Relaxed structures: BeO

One point defect at a time was put into BeO: Be vacancy; O vacancy; O interstitial. The perfect cell has 48 atoms. Its lattice was held, and the atoms relaxed.

BeO (Pm-3n), relaxed in HSE06:
{"group": "Pm-3n", "cell": {"a": 4.634}, "sites": [["Be", "6d", 0, 0.25, 0.5], ["O", "6c", 0, 0.5, 0.25]]}

A neutral Be vacancy in BeO (Pm-3n), 48-atom cell, spin-polarized, relaxed in HSE06:
{"group": "I-4m2", "cell": {"a": 9.268, "c": 9.268}, "sites": [["Be", "2a", 0, 0, 0], ["Be", "2b", 0, 0, 0.5], ["Be", "2c", 0, 0.5, 0.25], ["Be", "4e", 0, 0, 0.2497], ["Be", "4f", 0, 0.5, 0.013], ["Be", "16j", 0.1246, 0.2486, 0.127], ["Be", "16j", 0.1275, 0.2548, 0.6229], ["O", "8g", 0.2472, 0.2472, 0], ["O", "8h", 0.2472, 0.2528, 0.75], ["O", "8i", 0, 0.1241, 0.1258], ["O", "8i", 0, 0.1278, 0.6242], ["O", "8i", 0, 0.3726, 0.1323], ["O", "8i", 0, 0.3754, 0.6016]]}

A neutral Be vacancy in BeO (Pm-3n), 48-atom cell, spin-polarized, relaxed in PBEsol:
{"group": "I-4m2", "cell": {"a": 9.297, "c": 9.297}, "sites": [["Be", "2a", 0, 0, 0], ["Be", "2b", 0, 0, 0.5], ["Be", "2c", 0, 0.5, 0.25], ["Be", "4e", 0, 0, 0.2482], ["Be", "4f", 0, 0.5, 0.0108], ["Be", "16j", 0.1245, 0.2491, 0.1269], ["Be", "16j", 0.1276, 0.2551, 0.6229], ["O", "8g", 0.247, 0.247, 0], ["O", "8h", 0.2476, 0.2524, 0.75], ["O", "8i", 0, 0.1243, 0.1254], ["O", "8i", 0, 0.1267, 0.6243], ["O", "8i", 0, 0.3728, 0.1317], ["O", "8i", 0, 0.3728, 0.6017]]}

A neutral Be vacancy in BeO (Pm-3n), 48-atom cell, spin-polarized, relaxed in r2SCAN:
{"group": "I-4m2", "cell": {"a": 9.284, "c": 9.284}, "sites": [["Be", "2a", 0, 0, 0], ["Be", "2b", 0, 0, 0.5], ["Be", "2c", 0, 0.5, 0.25], ["Be", "4e", 0, 0, 0.2488], ["Be", "4f", 0, 0.5, 0.0116], ["Be", "16j", 0.1245, 0.2489, 0.1269], ["Be", "16j", 0.1276, 0.255, 0.623], ["O", "8g", 0.2471, 0.2471, 0], ["O", "8h", 0.2475, 0.2525, 0.75], ["O", "8i", 0, 0.1242, 0.1256], ["O", "8i", 0, 0.1272, 0.6243], ["O", "8i", 0, 0.3728, 0.1319], ["O", "8i", 0, 0.3738, 0.6017]]}

A neutral O vacancy in BeO (Pm-3n), 48-atom cell, relaxed in HSE06:
{"group": "I-4m2", "cell": {"a": 9.268, "c": 9.268}, "sites": [["Be", "8g", 0.2497, 0.2497, 0.5], ["Be", "8h", 0.2498, 0.2502, 0.75], ["Be", "8i", 0, 0.1249, 0.3747], ["Be", "8i", 0, 0.1251, 0.8752], ["Be", "8i", 0, 0.3748, 0.8771], ["Be", "8i", 0, 0.3753, 0.3686], ["O", "2a", 0, 0, 0], ["O", "2b", 0, 0, 0.5], ["O", "2d", 0, 0.5, 0.75], ["O", "4e", 0, 0, 0.2497], ["O", "4f", 0, 0.5, 0.0076], ["O", "16j", 0.1249, 0.2497, 0.3742], ["O", "16j", 0.1249, 0.2507, 0.8756]]}

A neutral O vacancy in BeO (Pm-3n), 48-atom cell, relaxed in PBEsol:
{"group": "I-4m2", "cell": {"a": 9.297, "c": 9.297}, "sites": [["Be", "8g", 0.2497, 0.2497, 0.5], ["Be", "8h", 0.2497, 0.2503, 0.75], ["Be", "8i", 0, 0.1249, 0.3747], ["Be", "8i", 0, 0.1252, 0.8752], ["Be", "8i", 0, 0.3749, 0.8773], ["Be", "8i", 0, 0.3753, 0.3679], ["O", "2a", 0, 0, 0], ["O", "2b", 0, 0, 0.5], ["O", "2d", 0, 0.5, 0.75], ["O", "4e", 0, 0, 0.2497], ["O", "4f", 0, 0.5, 0.008], ["O", "16j", 0.1249, 0.2497, 0.3742], ["O", "16j", 0.1249, 0.2507, 0.8757]]}

A neutral O vacancy in BeO (Pm-3n), 48-atom cell, relaxed in r2SCAN:
{"group": "I-4m2", "cell": {"a": 9.284, "c": 9.284}, "sites": [["Be", "8g", 0.2497, 0.2497, 0.5], ["Be", "8h", 0.2498, 0.2502, 0.75], ["Be", "8i", 0, 0.1248, 0.3748], ["Be", "8i", 0, 0.1251, 0.8752], ["Be", "8i", 0, 0.3748, 0.8772], ["Be", "8i", 0, 0.3752, 0.3685], ["O", "2a", 0, 0, 0], ["O", "2b", 0, 0, 0.5], ["O", "2d", 0, 0.5, 0.75], ["O", "4e", 0, 0, 0.2497], ["O", "4f", 0, 0.5, 0.0077], ["O", "16j", 0.1249, 0.2506, 0.8756], ["O", "16j", 0.125, 0.2495, 0.3742]]}

A neutral O interstitial in BeO (Pm-3n), 48-atom cell, relaxed in HSE06:
{"group": "F222", "cell": {"a": 9.268, "b": 13.107, "c": 13.107}, "sites": [["Be", "8f", 0, 0.2467, 0.5], ["Be", "8g", 0, 0, 0.2454], ["Be", "8h", 0.25, 0.25, 0.5016], ["Be", "8i", 0.25, 0.0005, 0.25], ["Be", "16k", 0.1251, 0.189, 0.6901], ["Be", "16k", 0.1252, 0.0641, 0.0614], ["Be", "16k", 0.1254, 0.1884, 0.1867], ["Be", "16k", 0.1377, 0.0643, 0.5754], ["O", "4a", 0, 0, 0], ["O", "4c", 0.25, 0.25, 0.25], ["O", "4d", 0.25, 0.25, 0.75], ["O", "8e", 0.2491, 0, 0.5], ["O", "8g", 0, 0, 0.4461], ["O", "8j", 0.001, 0.25, 0.25], ["O", "16k", 0.1242, 0.1892, 0.0614], ["O", "16k", 0.1263, 0.064, 0.186], ["O", "16k", 0.1275, 0.1868, 0.5649], ["O", "16k", 0.1285, 0.0668, 0.6974]]}

A neutral O interstitial in BeO (Pm-3n), 48-atom cell, relaxed in PBEsol:
{"group": "F222", "cell": {"a": 9.297, "b": 13.148, "c": 13.148}, "sites": [["Be", "8f", 0, 0.2465, 0.5], ["Be", "8g", 0, 0, 0.2455], ["Be", "8h", 0.25, 0.25, 0.5016], ["Be", "8i", 0.25, 0.0007, 0.25], ["Be", "16k", 0.1251, 0.0641, 0.0614], ["Be", "16k", 0.1251, 0.189, 0.69], ["Be", "16k", 0.1254, 0.1885, 0.1867], ["Be", "16k", 0.138, 0.0642, 0.5752], ["O", "4a", 0, 0, 0], ["O", "4c", 0.25, 0.25, 0.25], ["O", "4d", 0.25, 0.25, 0.75], ["O", "8e", 0.2491, 0, 0.5], ["O", "8g", 0, 0, 0.4452], ["O", "8j", 0.001, 0.25, 0.25], ["O", "16k", 0.1241, 0.1892, 0.0615], ["O", "16k", 0.1264, 0.064, 0.1861], ["O", "16k", 0.1276, 0.1868, 0.5649], ["O", "16k", 0.1284, 0.0669, 0.6975]]}

A neutral O interstitial in BeO (Pm-3n), 48-atom cell, relaxed in r2SCAN:
{"group": "F222", "cell": {"a": 9.284, "b": 13.129, "c": 13.129}, "sites": [["Be", "8f", 0, 0.2465, 0.5], ["Be", "8g", 0, 0, 0.2453], ["Be", "8h", 0.25, 0.25, 0.5016], ["Be", "8i", 0.25, 0.0005, 0.25], ["Be", "16k", 0.1251, 0.0641, 0.0614], ["Be", "16k", 0.1252, 0.189, 0.6901], ["Be", "16k", 0.1254, 0.1884, 0.1868], ["Be", "16k", 0.1378, 0.0643, 0.5753], ["O", "4a", 0, 0, 0], ["O", "4c", 0.25, 0.25, 0.25], ["O", "4d", 0.25, 0.25, 0.75], ["O", "8e", 0.249, 0, 0.5], ["O", "8g", 0, 0, 0.4452], ["O", "8j", 0.001, 0.25, 0.25], ["O", "16k", 0.1241, 0.1892, 0.0615], ["O", "16k", 0.1264, 0.064, 0.1861], ["O", "16k", 0.1276, 0.1867, 0.5649], ["O", "16k", 0.1285, 0.067, 0.6975]]}
